Relaxed structures: BaLaZn2Si2

Biaxial strain was applied to BaLaZn2Si2 in the (0001) plane. Positive strain is tensile. Indices refer to the conventional cell of the ordered crystal (P-3m1). The atoms and the rest of the lattice relaxed, so that the only stress is the imposed one.

BaLaZn2Si2 (P-3m1), relaxed in r2SCAN+D3(BJ)-ATM+SOC:
{"group": "P-3m1", "cell": {"a": 4.254, "c": 9.293}, "sites": [["Ba", "1a", 0, 0, 0], ["La", "1b", 0, 0, 0.5], ["Si", "2d", "1/3", "2/3", 0.7283], ["Zn", "2d", "1/3", "2/3", 0.274]]}

BaLaZn2Si2 (P-3m1), -2% biaxial strain in the (0001) plane, relaxed in r2SCAN:
{"group": "P-3m1", "cell": {"a": 4.186, "c": 9.455}, "sites": [["Ba", "1a", 0, 0, 0], ["La", "1b", 0, 0, 0.5], ["Si", "2d", "1/3", "2/3", 0.7285], ["Zn", "2d", "1/3", "2/3", 0.2721]]}

BaLaZn2Si2 (P-3m1), -2% biaxial strain in the (0001) plane, relaxed in PBEsol:
{"group": "P-3m1", "cell": {"a": 4.153, "c": 9.269}, "sites": [["Ba", "1a", 0, 0, 0], ["La", "1b", 0, 0, 0.5], ["Si", "2d", "1/3", "2/3", 0.7268], ["Zn", "2d", "1/3", "2/3", 0.2719]]}

BaLaZn2Si2 (P-3m1), -2% biaxial strain in the (0001) plane, relaxed in r2SCAN+D3(BJ)-ATM+SOC:
{"group": "P-3m1", "cell": {"a": 4.169, "c": 9.403}, "sites": [["Ba", "1a", 0, 0, 0], ["La", "1b", 0, 0, 0.5], ["Si", "2d", "1/3", "2/3", 0.7288], ["Zn", "2d", "1/3", "2/3", 0.2718]]}

BaLaZn2Si2 (P-3m1), -2% biaxial strain in the (0001) plane, relaxed in HSE06:
{"group": "P-3m1", "cell": {"a": 4.212, "c": 9.41}, "sites": [["Ba", "1a", 0, 0, 0], ["La", "1b", 0, 0, 0.5], ["Si", "2d", "1/3", "2/3", 0.7276], ["Zn", "2d", "1/3", "2/3", 0.273]]}

BaLaZn2Si2 (P-3m1), -1% biaxial strain in the (0001) plane, relaxed in r2SCAN:
{"group": "P-3m1", "cell": {"a": 4.229, "c": 9.401}, "sites": [["Ba", "1a", 0, 0, 0], ["La", "1b", 0, 0, 0.5], ["Si", "2d", "1/3", "2/3", 0.7283], ["Zn", "2d", "1/3", "2/3", 0.2731]]}

BaLaZn2Si2 (P-3m1), -1% biaxial strain in the (0001) plane, relaxed in PBEsol:
{"group": "P-3m1", "cell": {"a": 4.196, "c": 9.209}, "sites": [["Ba", "1a", 0, 0, 0], ["La", "1b", 0, 0, 0.5], ["Si", "2d", "1/3", "2/3", 0.7264], ["Zn", "2d", "1/3", "2/3", 0.2731]]}

BaLaZn2Si2 (P-3m1), -1% biaxial strain in the (0001) plane, relaxed in r2SCAN+D3(BJ)-ATM+SOC:
{"group": "P-3m1", "cell": {"a": 4.211, "c": 9.349}, "sites": [["Ba", "1a", 0, 0, 0], ["La", "1b", 0, 0, 0.5], ["Si", "2d", "1/3", "2/3", 0.7285], ["Zn", "2d", "1/3", "2/3", 0.2728]]}

BaLaZn2Si2 (P-3m1), -1% biaxial strain in the (0001) plane, relaxed in HSE06:
{"group": "P-3m1", "cell": {"a": 4.255, "c": 9.353}, "sites": [["Ba", "1a", 0, 0, 0], ["La", "1b", 0, 0, 0.5], ["Si", "2d", "1/3", "2/3", 0.7273], ["Zn", "2d", "1/3", "2/3", 0.274]]}

BaLaZn2Si2 (P-3m1), +1% biaxial strain in the (0001) plane, relaxed in r2SCAN:
{"group": "P-3m1", "cell": {"a": 4.314, "c": 9.287}, "sites": [["Ba", "1a", 0, 0, 0], ["La", "1b", 0, 0, 0.5], ["Si", "2d", "1/3", "2/3", 0.7277], ["Zn", "2d", "1/3", "2/3", 0.2755]]}

BaLaZn2Si2 (P-3m1), +1% biaxial strain in the (0001) plane, relaxed in PBEsol:
{"group": "P-3m1", "cell": {"a": 4.281, "c": 9.08}, "sites": [["Ba", "1a", 0, 0, 0], ["La", "1b", 0, 0, 0.5], ["Si", "2d", "1/3", "2/3", 0.7256], ["Zn", "2d", "1/3", "2/3", 0.2758]]}

BaLaZn2Si2 (P-3m1), +1% biaxial strain in the (0001) plane, relaxed in r2SCAN+D3(BJ)-ATM+SOC:
{"group": "P-3m1", "cell": {"a": 4.296, "c": 9.235}, "sites": [["Ba", "1a", 0, 0, 0], ["La", "1b", 0, 0, 0.5], ["Si", "2d", "1/3", "2/3", 0.728], ["Zn", "2d", "1/3", "2/3", 0.2752]]}

BaLaZn2Si2 (P-3m1), +1% biaxial strain in the (0001) plane, relaxed in HSE06:
{"group": "P-3m1", "cell": {"a": 4.341, "c": 9.242}, "sites": [["Ba", "1a", 0, 0, 0], ["La", "1b", 0, 0, 0.5], ["Si", "2d", "1/3", "2/3", 0.7266], ["Zn", "2d", "1/3", "2/3", 0.2763]]}

BaLaZn2Si2 (P-3m1), +2% biaxial strain in the (0001) plane, relaxed in r2SCAN:
{"group": "P-3m1", "cell": {"a": 4.357, "c": 9.228}, "sites": [["Ba", "1a", 0, 0, 0], ["La", "1b", 0, 0, 0.5], ["Si", "2d", "1/3", "2/3", 0.7275], ["Zn", "2d", "1/3", "2/3", 0.2769]]}

BaLaZn2Si2 (P-3m1), +2% biaxial strain in the (0001) plane, relaxed in PBEsol:
{"group": "P-3m1", "cell": {"a": 4.323, "c": 9.01}, "sites": [["Ba", "1a", 0, 0, 0], ["La", "1b", 0, 0, 0.5], ["Si", "2d", "1/3", "2/3", 0.7251], ["Zn", "2d", "1/3", "2/3", 0.2775]]}

BaLaZn2Si2 (P-3m1), +2% biaxial strain in the (0001) plane, relaxed in r2SCAN+D3(BJ)-ATM+SOC:
{"group": "P-3m1", "cell": {"a": 4.339, "c": 9.175}, "sites": [["Ba", "1a", 0, 0, 0], ["La", "1b", 0, 0, 0.5], ["Si", "2d", "1/3", "2/3", 0.7278], ["Zn", "2d", "1/3", "2/3", 0.2766]]}

BaLaZn2Si2 (P-3m1), +2% biaxial strain in the (0001) plane, relaxed in HSE06:
{"group": "P-3m1", "cell": {"a": 4.384, "c": 9.184}, "sites": [["Ba", "1a", 0, 0, 0], ["La", "1b", 0, 0, 0.5], ["Si", "2d", "1/3", "2/3", 0.7264], ["Zn", "2d", "1/3", "2/3", 0.2776]]}

BaLaZn2Si2 (P-3m1), +2% biaxial strain in the (0001) plane, other dimensions held, relaxed in r2SCAN:
{"group": "P-3m1", "cell": {"a": 4.357, "c": 9.345}, "sites": [["Ba", "1a", 0, 0, 0], ["La", "1b", 0, 0, 0.5], ["Si", "2d", "1/3", "2/3", 0.7271], ["Zn", "2d", "1/3", "2/3", 0.2768]]}

BaLaZn2Si2 (P-3m1), +2% biaxial strain in the (0001) plane, other dimensions held, relaxed in PBEsol:
{"group": "P-3m1", "cell": {"a": 4.323, "c": 9.146}, "sites": [["Ba", "1a", 0, 0, 0], ["La", "1b", 0, 0, 0.5], ["Si", "2d", "1/3", "2/3", 0.7247], ["Zn", "2d", "1/3", "2/3", 0.2775]]}

BaLaZn2Si2 (P-3m1), +2% biaxial strain in the (0001) plane, other dimensions held, relaxed in r2SCAN+D3(BJ)-ATM+SOC:
{"group": "P-3m1", "cell": {"a": 4.339, "c": 9.293}, "sites": [["Ba", "1a", 0, 0, 0], ["La", "1b", 0, 0, 0.5], ["Si", "2d", "1/3", "2/3", 0.7274], ["Zn", "2d", "1/3", "2/3", 0.2765]]}

BaLaZn2Si2 (P-3m1), +2% biaxial strain in the (0001) plane, other dimensions held, relaxed in HSE06:
{"group": "P-3m1", "cell": {"a": 4.384, "c": 9.299}, "sites": [["Ba", "1a", 0, 0, 0], ["La", "1b", 0, 0, 0.5], ["Si", "2d", "1/3", "2/3", 0.7259], ["Zn", "2d", "1/3", "2/3", 0.2776]]}
